Relaxed structures: Y8CoIn3

One point defect at a time was put into Y8CoIn3: Y vacancy (site 2 of 4); Co-on-In antisite; Y interstitial. The perfect cell has 24 atoms. Its lattice was held, and the atoms relaxed.

A neutral Y vacancy (site 2 of 4) in Y8CoIn3 (P63mc), 24-atom cell, relaxed in r2SCAN:
{"group": "P3m1", "cell": {"a": 10.352, "c": 7.09}, "sites": [["Co", "1b", "1/3", "2/3", 0.2132], ["Co", "1c", "2/3", "1/3", 0.6844], ["In", "3d", 0.1606, 0.3212, 0.7424], ["In", "3d", 0.3218, 0.1609, 0.2371], ["Y", "1a", 0, 0, 0.0016], ["Y", "1a", 0, 0, 0.5073], ["Y", "1b", "1/3", "2/3", 0.5964], ["Y", "3d", 0.0779, 0.5389, 0.9874], ["Y", "3d", 0.1777, 0.3554, 0.2849], ["Y", "3d", 0.3678, 0.1839, 0.7938], ["Y", "3d", 0.5438, 0.0877, 0.4679]]}

A neutral Y vacancy (site 2 of 4) in Y8CoIn3 (P63mc), 24-atom cell, relaxed in PBEsol:
{"group": "P3m1", "cell": {"a": 10.246, "c": 6.933}, "sites": [["Co", "1a", 0, 0, 0.6857], ["Co", "1c", "2/3", "1/3", 0.2111], ["In", "3d", 0.0116, 0.5058, 0.744], ["In", "3d", 0.1719, 0.3438, 0.2388], ["Y", "1b", "1/3", "2/3", 0.5078], ["Y", "1b", "1/3", "2/3", 0.9994], ["Y", "1c", "2/3", "1/3", 0.5969], ["Y", "3d", 0.1501, 0.3002, 0.7914], ["Y", "3d", 0.2487, 0.1243, 0.4692], ["Y", "3d", 0.407, 0.2035, 0.9876], ["Y", "3d", 0.511, 0.022, 0.2832]]}

A neutral Co-on-In antisite in Y8CoIn3 (P63mc), 24-atom cell, relaxed in r2SCAN:
24
Lattice="0 0 -7.0899 5.1761 -8.9653 0 -5.1761 -8.9653 0" pbc="T T T"
Y -0.093 -11.9 -6.351
Co 0.022 -5.989 -5.593
In 0.009 -14.98 -5.413
In 2.625 -10.448 -5.413
Co -2.479 -10.523 -5.324
Y -2.447 -7.606 -5.274
Y 0.187 -3.043 -5.274
Y 2.436 -7.384 -4.966
Y 2.081 -13.155 -3.708
Y -2.112 -12.818 -3.672
Y -0.307 -9.692 -3.672
Y -4.939 -9.102 -3.565
Y -0.047 -5.949 -2.937
Co -0.044 -11.928 -2.017
In -2.624 -7.497 -1.869
In 2.679 -7.523 -1.883
In 0.004 -2.944 -1.869
Y 0.005 -14.677 -1.66
Y 2.361 -10.597 -1.66
Y -2.473 -10.526 -1.027
Y 0.12 -8.275 -0.113
Y 2.05 -4.931 -0.113
Y 4.994 -8.86 -0.037
Y -2.007 -4.818 -0.049

A neutral Co-on-In antisite in Y8CoIn3 (P63mc), 24-atom cell, relaxed in PBEsol:
24
Lattice="0 0 -6.9328 5.123 -8.8733 0 -5.123 -8.8733 0" pbc="T T T"
Y -0.085 -11.782 -6.194
Co 0.018 -5.926 -5.483
In 0.005 -14.829 -5.273
In 2.599 -10.336 -5.273
Co -2.458 -10.412 -5.211
Y -2.423 -7.514 -5.165
Y 0.172 -3.018 -5.165
Y 2.407 -7.306 -4.872
Y 2.083 -13.034 -3.614
Y -2.104 -12.689 -3.59
Y -0.309 -9.579 -3.59
Y -4.88 -9.013 -3.499
Y -0.04 -5.893 -2.858
Co -0.04 -11.808 -1.973
In -2.601 -7.417 -1.824
In 2.654 -7.448 -1.827
In 0 -2.912 -1.824
Y 0.003 -14.533 -1.626
Y 2.342 -10.483 -1.626
Y -2.45 -10.416 -1.014
Y 0.113 -8.215 -0.115
Y 2.048 -4.863 -0.115
Y -2.005 -4.758 -0.055
Y 4.952 -8.774 -0.043

A neutral Y interstitial in Y8CoIn3 (P63mc), 24-atom cell, relaxed in r2SCAN:
25
Lattice="0 0 -7.0899 5.1761 -8.9653 0 -5.1761 -8.9653 0" pbc="T T T"
Y 0 -0.021 -7.079
Y 0 -8.312 -7.025
Y -2.004 -4.721 -7.048
Y 2.004 -4.721 -7.048
Y 0 -12.139 -6.889
In -2.656 -10.424 -5.519
In 2.656 -10.424 -5.519
In 0 -14.886 -5.375
Co 0 -5.951 -5.395
Y -2.482 -7.374 -5.141
Y 2.482 -7.374 -5.141
Y 0 -3.091 -4.973
Y 0 -11.195 -4.35
Y 0 -17.756 -3.526
Y -2.161 -13.366 -3.52
Y 2.161 -13.366 -3.52
Y 0 -8.505 -3.315
Y 0 -5.664 -2.635
Co 0 -12.085 -2.141
Y -2.358 -10.484 -1.761
Y 2.358 -10.484 -1.761
In -2.583 -7.41 -1.77
In 2.583 -7.41 -1.77
In 0 -2.755 -1.725
Y 0 -14.855 -1.511

A neutral Y interstitial in Y8CoIn3 (P63mc), 24-atom cell, relaxed in PBEsol:
25
Lattice="0 0 -6.9328 5.123 -8.8733 0 -5.123 -8.8733 0" pbc="T T T"
Y 0 -8.229 -6.883
Y -1.991 -4.672 -6.901
Y 1.991 -4.672 -6.901
Y 0 -12.011 -6.683
In -2.625 -10.339 -5.425
In 2.625 -10.339 -5.425
Co 0 -5.875 -5.283
In 0 -14.767 -5.231
Y -2.466 -7.316 -5.039
Y 2.466 -7.316 -5.039
Y 0 -3.048 -4.862
Y 0 -10.997 -4.198
Y -2.14 -13.238 -3.472
Y 2.14 -13.238 -3.472
Y 0 -17.578 -3.439
Y 0 -8.316 -3.255
Y 0 -5.568 -2.565
Co 0 -12.081 -2.081
Y -2.314 -10.38 -1.741
Y 2.314 -10.38 -1.741
In -2.559 -7.338 -1.719
In 2.559 -7.338 -1.719
In 0 -2.698 -1.663
Y 0 -14.717 -1.448
Y 0 -0.013 -0.005
